Tetragonal Co4Pd3Pt from first principles

Co4Pd3Pt was modelled from CoPt (P4/mmm) by replacing 75% of the Pt by Pd in an ordered pattern.

r2SCAN: meta-GGA DFT, gave the structure
PBEsol: plane-wave DFT, relaxed for itself
MACE-MPA-0: machine-learned potential, relaxed for itself

Computing times, on virtual CPUs of a shared AMD EPYC server
Method | k-points | One run
r2SCAN | 10×10×10 | 3.1 min on 1 CPU
PBEsol | 10×10×10 | 91 s on 1 CPU
MACE-MPA-0 | n/a | under 1 s on 1 CPU
PBEsol+DMFT (w2dynamics) | 10×10×10 | not given
One run is the wall time to compute the 8-atom cell from scratch, at fixed geometry with those k-points, plus any analysis of its bands, orbitals and charges, which differs between methods. DMFT's k-points and times are for primitive cells, which can have fewer atoms, and one run covers its bands and all the iterations of its loop.

A machine-learned potential finds that this structure, once disturbed, distorts and gains at least 6 meV per atom. r2SCAN tends to overstate a metal's moments. The density of states is a broadened average over interpolated bands, and can be 20% or more from the value at the Fermi level itself. Bulk Co4Pd3Pt was computed with parallel spins. At its relaxed geometry under PBEsol, the lower of two antiparallel starts ends about 60 meV per magnetic atom higher, and no other order was tried.

data_Co4Pd3Pt
_symmetry_space_group_name_H-M 'I4/mmm'
_symmetry_Int_Tables_number 139
_cell_length_a 5.347
_cell_length_b 5.347
_cell_length_c 7.435
_cell_angle_alpha 90
_cell_angle_beta 90
_cell_angle_gamma 90
loop_
_atom_site_label
_atom_site_fract_x
_atom_site_fract_y
_atom_site_fract_z
Co1 0.25 0.25 0.25
Pd1 0 0.5 0
Pd2 0 0 0
Pt1 0 0 0.5

Method | Spin moment per atom (μB) | Volume per atom (Å³) | Bulk modulus (GPa) | Density of states within 0.4 eV of E_F (states/eV per atom)
r2SCAN | 1.24 | 13.29 | n/a | 0.86
PBEsol | 1.12 | 12.76 | 221 | 1.20
MACE-MPA-0 | n/a | 13.43 | 192 | n/a

It has no band gap in r2SCAN, and the states at the Fermi level are mainly Co d. Dynamical mean-field theory (PBEsol+DMFT in w2dynamics; U = 7.3 eV and J = 0.88 eV on Co d; U = 5.1 eV and J = 0.7 eV on Pd d) describes the paramagnet at 600 K. Such results depend on U and J. The paramagnet is a bad metal, in which d electrons of Co scatter too strongly to form quasiparticles, so it has no mass enhancement. It has unscreened d moments of up to 1.8 μB.

At 0 K, r2SCAN finds no imaginary vibration at the zone centre, though MACE-MPA-0 finds it unstable, with imaginary vibration at the zone centre (down to 47i cm⁻¹).